Triclinic Cd2ZnC10N4O8H14Cl4 from first principles

Cd2ZnC10N4O8H14Cl4 was built from Cd2CuC10N4O8H14Cl4 (P-1) by replacing Cu by Zn.

Our DFT code relaxed the cell in HSE06, with our DFT code's soft PAW datasets, plane waves to 420 eV, Gaussian smearing of 0.02 eV, and energies, forces and stresses corrected to twice the k-points along each axis by r2SCAN's change. A copy was also relaxed with r2SCAN (our DFT code).

Computing times, on virtual CPUs of a shared AMD EPYC server
Method | k-points | One run
HSE06 (our DFT code) | 2×2×2 | 85 s on 2 CPUs
r2SCAN (our DFT code) | 3×3×2 | 75 s on 2 CPUs
r2SCAN+rVV10 (our DFT code) | 3×3×2 | 35 s on 2 CPUs
DSH (VASP) | 2×2×1 | not given
One run is the wall time to compute the 43-atom cell from scratch, at fixed geometry with those k-points, plus any analysis of its bands, orbitals and charges, which differs between methods. One run of DSH (VASP) leaves out the run for its permittivity. Semilocal runs correct the energies, forces and stresses of HSE06 (our DFT code) for a coarse k-mesh, and a single run's time leaves them out.

The formation energy's elemental references include diamond-cubic C. The HSE06 k-mesh is coarse, which can put its gap about 0.1 eV off.

Property | HSE06 | r2SCAN
Band gap (eV) | 4.14 | 2.90
Formation energy (eV/atom) | −0.669 | −0.700
Volume per atom (Å³) | 12.93 | 12.37
Bulk modulus (GPa) | 17 | 20

In HSE06 the gap is nearly direct. The hybrid DSH in the program VASP disagrees on the band gap, giving 6.34 eV. Local-orbital LDA in the program CP2K disagrees on the volume per atom, giving 11.27 Å³.

At 0 K, PBEsol in our DFT code finds no imaginary vibration at the zone centre.

The crystal is triclinic, P-1 (No. 2), with a = 6.661 Å, b = 8.315 Å, c = 10.627 Å, α = 75.7°, β = 77.2°, γ = 86.6°. Its sites are H 2i (0.038, 0.530, 0.2766), 2i (0.407, 0.134, 0.8366), 2i (0.682, 0.048, 0.2990), 2i (0.347, 0.198, 0.3425), 2i (0.189, 0.176, 0.2625), 2i (0.453, 0.438, 0.3616), 2i (0.640, 0.317, 0.3767); C 2i (0.005, 0.744, 0.3593), 2i (0.043, 0.355, 0.7177), 2i (0.288, 0.169, 0.7802), 2i (0.239, 0.069, 0.7049), 2i (0.166, 0.693, 0.4423); N 2i (0.095, 0.114, 0.6347), 2i (0.191, 0.312, 0.7852); O 2i (0.181, 0.784, 0.5193), 2i (0.267, 0.566, 0.4319), 2i (0.248, 0.119, 0.3378), 2i (0.541, 0.358, 0.3201); Cl 2i (0.409, 0.691, 0.0367), 2i (0.025, 0.313, 0.1186); Zn 1b (0, 0, 1/2); Cd 2i (0.712, 0.505, 0.0916).